Crystal record: Cs3Au2Br (Immm)

The starting structure is a calculated one from the Alexandria database (agm005625846).

Structure relaxed by HSE06 in the program VASP. Relaxed separately: r2SCAN (VASP) and the machine-learned potential MACE-MPA-0+D3(BJ).

Computing times, on virtual CPUs of a shared Intel Xeon server
Method | k-points | One run
HSE06 (VASP) | 3×3×3 | not given
r2SCAN (VASP) | 5×5×5 | not given
r2SCAN+D3(BJ) (GPAW) | 5×5×5 | 8.9 min on 4 CPUs
DD-r2SCANH (VASP) | 3×3×3 | not given
MACE-MPA-0+D3(BJ) | n/a | under 1 s on 1 CPU
One run is the wall time to compute the 6-atom cell from scratch, at fixed geometry with those k-points, plus any analysis of its bands, orbitals and charges, which differs between methods. One run of DD-r2SCANH (VASP) leaves out the run for its permittivity. Semilocal runs correct the energies, forces and stresses of HSE06 (VASP) for a coarse k-mesh, and a single run's time leaves them out.

The formation energy's elemental references include the Br2 molecule. The HSE06 k-mesh is coarse, which can put its gap about 0.1 eV off.

The crystal is orthorhombic (Immm). Its primitive cell in fractional coordinates:
a, b, c = 5.242, 7.419, 9.107 Å; α, β, γ = 114.03°, 106.73°, 90°
Br 0 0.5 0
Cs 0 0 0
Cs 0.663 0.663 0.3261
Cs 0.337 0.337 0.6739
Au 0.3328 0.8328 0.6656
Au 0.6672 0.1672 0.3344

Property | Method and value
Band gap (eV) | HSE06 gives 3.15, r2SCAN gives 2.94
Formation energy (eV/atom) | HSE06 gives −0.826, r2SCAN gives −0.913, MACE-MPA-0+D3(BJ) gives −0.803
Volume per atom (Å³) | HSE06 gives 51.17, r2SCAN gives 48.54, MACE-MPA-0+D3(BJ) gives 45.73
Bulk modulus (GPa) | MACE-MPA-0+D3(BJ) gives 11
Harmonic-mean electron mass (m_e) | r2SCAN gives 0.520
Harmonic-mean hole mass (m_e) | r2SCAN gives 1.04

In HSE06 the gap is indirect. Local-orbital LDA in the program SIESTA disagrees on the harmonic-mean hole mass, giving 0.57 m_e. LDA in the program GPAW disagrees on the harmonic-mean hole mass, giving 0.67 m_e.

At 0 K, HSE06 finds no imaginary vibration at the zone centre.